Relaxed structures: AlBiS

Biaxial strain was applied to AlBiS in the (001) plane. Positive strain is tensile. Indices refer to the conventional cell of the ordered crystal (Cmc21). The atoms and the rest of the lattice relaxed, so that the only stress is the imposed one.

AlBiS (Cmc21), unstable to distortion according to a learned potential, relaxed in SOGGA (VASP):
{"group": "Cmc2_1", "cell": {"a": 3.39, "b": 15.251, "c": 6.117}, "sites": [["Al", "4a", 0, 0.1965, 0.9481], ["Bi", "4a", 0, 0.0174, 0.9935], ["S", "4a", 0, 0.2151, 0.565]]}

AlBiS (Cmc21), unstable to distortion according to a learned potential, relaxed in SCAN (VASP):
{"group": "Cmc2_1", "cell": {"a": 3.44, "b": 15.465, "c": 6.176}, "sites": [["Al", "4a", 0, 0.1966, 0.9485], ["Bi", "4a", 0, 0.0186, 0.9863], ["S", "4a", 0, 0.2207, 0.5718]]}

AlBiS (Cmc21), unstable to distortion according to a learned potential, relaxed in vdW-DF (SIESTA):
{"group": "Cmc2_1", "cell": {"a": 3.537, "b": 15.758, "c": 6.386}, "sites": [["Al", "4a", 0, 0.1961, 0.9509], ["Bi", "4a", 0, 0.0182, 0.9808], ["S", "4a", 0, 0.2214, 0.575]]}

AlBiS (Cmc21), -1% biaxial strain in the (001) plane, relaxed in r2SCAN (VASP):
{"group": "Cmc2_1", "cell": {"a": 3.417, "b": 15.265, "c": 6.258}, "sites": [["Al", "4a", 0, 0.1951, 0.9503], ["Bi", "4a", 0, 0.0159, 0.9768], ["S", "4a", 0, 0.2226, 0.5795]]}

AlBiS (Cmc21), -1% biaxial strain in the (001) plane, relaxed in PBEsol (GPAW):
{"group": "Cmc2_1", "cell": {"a": 3.379, "b": 15.159, "c": 6.186}, "sites": [["Al", "4a", 0, 0.1955, 0.9489], ["Bi", "4a", 0, 0.0154, 0.9877], ["S", "4a", 0, 0.2164, 0.57]]}

AlBiS (Cmc21), -1% biaxial strain in the (001) plane, relaxed in SOGGA (VASP):
{"group": "Cmc2_1", "cell": {"a": 3.356, "b": 15.096, "c": 6.148}, "sites": [["Al", "4a", 0, 0.1959, 0.5517], ["Bi", "4a", 0, 0.0153, 0.5092], ["S", "4a", 0, 0.2148, 0.9325]]}

AlBiS (Cmc21), -1% biaxial strain in the (001) plane, relaxed in vdW-DF (SIESTA):
{"group": "Cmc2_1", "cell": {"a": 3.501, "b": 15.602, "c": 6.407}, "sites": [["Al", "4a", 0, 0.1957, 0.5492], ["Bi", "4a", 0, 0.0165, 0.5202], ["S", "4a", 0, 0.2208, 0.924]]}

AlBiS (Cmc21), -2% biaxial strain in the (001) plane, relaxed in r2SCAN (VASP):
{"group": "Cmc2_1", "cell": {"a": 3.383, "b": 15.111, "c": 6.282}, "sites": [["Al", "4a", 0, 0.1945, 0.9505], ["Bi", "4a", 0, 0.0139, 0.9745], ["S", "4a", 0, 0.2224, 0.5816]]}

AlBiS (Cmc21), -2% biaxial strain in the (001) plane, relaxed in PBEsol (GPAW):
{"group": "Cmc2_1", "cell": {"a": 3.345, "b": 15.006, "c": 6.211}, "sites": [["Al", "4a", 0, 0.1949, 0.9489], ["Bi", "4a", 0, 0.0134, 0.9859], ["S", "4a", 0, 0.2161, 0.5718]]}

AlBiS (Cmc21), -2% biaxial strain in the (001) plane, relaxed in SOGGA (VASP):
{"group": "Cmc2_1", "cell": {"a": 3.322, "b": 14.944, "c": 6.175}, "sites": [["Al", "4a", 0, 0.1952, 0.9485], ["Bi", "4a", 0, 0.0133, 0.9883], ["S", "4a", 0, 0.2146, 0.5698]]}

AlBiS (Cmc21), -2% biaxial strain in the (001) plane, relaxed in vdW-DF (SIESTA):
{"group": "Cmc2_1", "cell": {"a": 3.466, "b": 15.444, "c": 6.431}, "sites": [["Al", "4a", 0, 0.195, 0.5487], ["Bi", "4a", 0, 0.0144, 0.5229], ["S", "4a", 0, 0.2207, 0.9218]]}

AlBiS (Cmc21), -3% biaxial strain in the (001) plane, relaxed in r2SCAN (VASP):
{"group": "Cmc2_1", "cell": {"a": 3.348, "b": 14.957, "c": 6.309}, "sites": [["Al", "4a", 0, 0.1936, 0.5488], ["Bi", "4a", 0, 0.0116, 0.5295], ["S", "4a", 0, 0.2228, 0.9151]]}

AlBiS (Cmc21), -3% biaxial strain in the (001) plane, relaxed in PBEsol (GPAW):
{"group": "Cmc2_1", "cell": {"a": 3.311, "b": 14.852, "c": 6.238}, "sites": [["Al", "4a", 0, 0.1944, 0.9486], ["Bi", "4a", 0, 0.0115, 0.9843], ["S", "4a", 0, 0.2157, 0.5736]]}

AlBiS (Cmc21), -3% biaxial strain in the (001) plane, relaxed in SOGGA (VASP):
{"group": "Cmc2_1", "cell": {"a": 3.288, "b": 14.791, "c": 6.205}, "sites": [["Al", "4a", 0, 0.1944, 0.9486], ["Bi", "4a", 0, 0.011, 0.9854], ["S", "4a", 0, 0.2147, 0.5726]]}

AlBiS (Cmc21), -3% biaxial strain in the (001) plane, relaxed in SCAN (VASP):
{"group": "Cmc2_1", "cell": {"a": 3.337, "b": 15.002, "c": 6.277}, "sites": [["Al", "4a", 0, 0.1945, 0.9522], ["Bi", "4a", 0, 0.012, 0.9695], ["S", "4a", 0, 0.2213, 0.5849]]}

AlBiS (Cmc21), -3% biaxial strain in the (001) plane, relaxed in vdW-DF (SIESTA):
{"group": "Cmc2_1", "cell": {"a": 3.431, "b": 15.286, "c": 6.452}, "sites": [["Al", "4a", 0, 0.1944, 0.5486], ["Bi", "4a", 0, 0.0125, 0.5251], ["S", "4a", 0, 0.2206, 0.9198]]}

AlBiS (Cmc21), -3% biaxial strain in the (001) plane, other dimensions held, relaxed in r2SCAN (VASP):
{"group": "Cmc2_1", "cell": {"a": 3.348, "b": 14.957, "c": 6.232}, "sites": [["Al", "4a", 0, 0.1944, 0.5501], ["Bi", "4a", 0, 0.013, 0.522], ["S", "4a", 0, 0.2203, 0.9213]]}

AlBiS (Cmc21), -3% biaxial strain in the (001) plane, other dimensions held, relaxed in PBEsol (GPAW):
{"group": "Cmc2_1", "cell": {"a": 3.311, "b": 14.852, "c": 6.158}, "sites": [["Al", "4a", 0, 0.195, 0.9478], ["Bi", "4a", 0, 0.0128, 0.9907], ["S", "4a", 0, 0.2137, 0.5681]]}

AlBiS (Cmc21), -3% biaxial strain in the (001) plane, other dimensions held, relaxed in SOGGA (VASP):
{"group": "Cmc2_1", "cell": {"a": 3.288, "b": 14.791, "c": 6.119}, "sites": [["Al", "4a", 0, 0.1956, 0.9461], ["Bi", "4a", 0, 0.0131, 0.9961], ["S", "4a", 0, 0.2118, 0.5643]]}

AlBiS (Cmc21), -3% biaxial strain in the (001) plane, other dimensions held, relaxed in vdW-DF (SIESTA):
{"group": "Cmc2_1", "cell": {"a": 3.431, "b": 15.286, "c": 6.386}, "sites": [["Al", "4a", 0, 0.1949, 0.5496], ["Bi", "4a", 0, 0.0135, 0.5196], ["S", "4a", 0, 0.2189, 0.9242]]}
